MnPdPtO6 (P312)

MnPdPtO6 was modelled from MnPd2O6 (P-31m) by replacing 50% of the Pd by Pt in an ordered pattern.

How was it computed?
We optimised the atoms and lattice with plane-wave r2SCAN+rVV10 in VASP, keeping the symmetry. We then ran the hybrid HSE06 (Quantum ESPRESSO) on the result.

Computing times, on virtual CPUs of a shared Intel Xeon server
Method | k-points | One run
r2SCAN+rVV10 (VASP) | 6×6×6 | not given
SCAN (GPAW) | 6×6×6 | 8.1 min on 6 CPUs
TASK (VASP) | 6×6×6 | not given
B3PW91 (VASP) | 3×3×3 | not given
HSE06 (Quantum ESPRESSO) | 3×3×3 | not given
PBEsol+DMFT (w2dynamics) | 10×10×10 | not given
One run is the wall time to compute the 9-atom cell from scratch, at fixed geometry with those k-points, plus any analysis of its bands, orbitals and charges, which differs between methods. DMFT's k-points and times are for primitive cells, which can have fewer atoms, and one run covers its bands and all the iterations of its loop.

The HSE06 k-mesh misses a band edge, which was reached by a step of 0.15 eV along the r2SCAN+rVV10 bands. Spin-orbit coupling is left out of the properties listed below, though the crystal holds Pt. The formation energy's elemental references include antiferromagnetic fcc Mn. The spins were started parallel, and another order may lie lower.

Where are the atoms?
The crystal is trigonal (P312). Its primitive cell in fractional coordinates:
a, b, c = 5.224, 5.224, 4.212 Å; α, β, γ = 90°, 90°, 120°
O 0.3212 0.0007 0.2262
O 0.6795 0.0007 0.7738
O 0.9993 0.3205 0.2262
O 0.9993 0.6788 0.7738
O 0.6795 0.6788 0.2262
O 0.3212 0.3205 0.7738
Mn 0 0 0
Pt 0.3333 0.6667 0
Pd 0.6667 0.3333 0

What does the calculation predict?
Property | Method and value
Band gap (eV) | r2SCAN+rVV10 gives 1.18, HSE06 gives 2.25
Formation energy (eV/atom) | r2SCAN+rVV10 gives −1.028
Spin moment per atom (μB) | r2SCAN+rVV10 gives 0.33, HSE06 gives 0.33
Volume per atom (Å³) | r2SCAN+rVV10 gives 11.06

In r2SCAN+rVV10 the valence edge is mainly O p and Pt d; the conduction edge is mainly Pd d, Mn d and O p. TASK in the program GPAW has no result, as it didn't converge within the allowed steps. Dynamical mean-field theory (PBEsol+DMFT in w2dynamics; U = 6.8 eV and J = 0.76 eV on Mn d; U = 5.2 eV and J = 0.7 eV on Pd d; a static U of 8 eV on O p) describes the paramagnet at 600 K. Such results depend on U and J, and a gap is typically 0.6 eV off. The paramagnet is an insulator, whose states are 19% Mn and Pd d just below the gap and 53% just above. It has a gap of about 1.4 eV and unscreened d moments of up to 3.0 μB.

What is known of its stability?
Its r2SCAN+rVV10 energy of mixing from MnPd2O6 and MnPt2O6 in the P-31m structure is −4 meV/atom.